Monoclinic PdSnTeSe3 from first principles

PdSnTeSe3 was modelled from PdSnSe4 (P-1) by relaxing it anew from a structure of space group P21/c, then replacing 25% of the Se by Te in an ordered pattern.

How was it computed?
The geometry is from PBEsol (our DFT code, 420 eV cutoff) under symmetry constraints. Single-point runs followed with r2SCAN (VASP). Values from the machine-learned potential PET-MAD-S 1.6 follow a separate relaxation.

Computing times, on virtual CPUs of a shared AMD EPYC server
Method | k-points | One run
PBEsol (our DFT code) | 5×5×5 | 2.1 min on 1 CPU
r2SCAN (VASP) | 5×5×5 | not given
MS-B86bl (VASP) | 5×5×5 | not given
HSE06 (VASP) | 6×6×6 | not given
PET-MAD-S 1.6 | n/a | under 1 s on 1 CPU
One run is the wall time to compute the 12-atom cell from scratch, at fixed geometry with those k-points, plus any analysis of its bands, orbitals and charges, which differs between methods. HSE06 (VASP) takes its exact exchange from every second k-point along each axis.

An atom moved by 0.8 Å as the cell relaxed, so its bonds may not be those that it was built with. The density of states is a broadened average over interpolated bands, and can be 20% or more from the value at the Fermi level itself.

Where are the atoms?
The crystal is monoclinic (P21). Its primitive cell in fractional coordinates:
a, b, c = 6.408, 6.076, 7.676 Å; α, β, γ = 90°, 90.26°, 90°
Se 0.0523 0.6465 0.9174
Se 0.9089 0.3808 0.1423
Se 0.9477 0.1465 0.5826
Se 0.0911 0.8808 0.3577
Se 0.5782 0.9292 0.0837
Se 0.4218 0.4292 0.4163
Te 0.2679 0.0686 0.8282
Te 0.7321 0.5686 0.6718
Pd 0.0347 0.4995 0.4517
Pd 0.9653 0.9995 0.0483
Sn 0.4939 0.4754 0.0619
Sn 0.5061 0.9754 0.4381

What does the calculation predict?
Property | PBEsol | PET-MAD-S 1.6 | r2SCAN
Formation energy (eV/atom) | −0.221 | −0.218 | n/a
Volume per atom (Å³) | 24.90 | 27.39 | n/a
Bulk modulus (GPa) | n/a | 20 | n/a
Density of states within 0.4 eV of E_F (states/eV per atom) | 0.31 | n/a | 0.25

It has no band gap in PBEsol. The hybrid HSE06 in our DFT code has no result, as its relaxation didn't settle in 14 steps.

What is known of its stability?
At 0 K, PET-MAD-S 1.6 finds no imaginary vibration in a supercell of 48 atoms.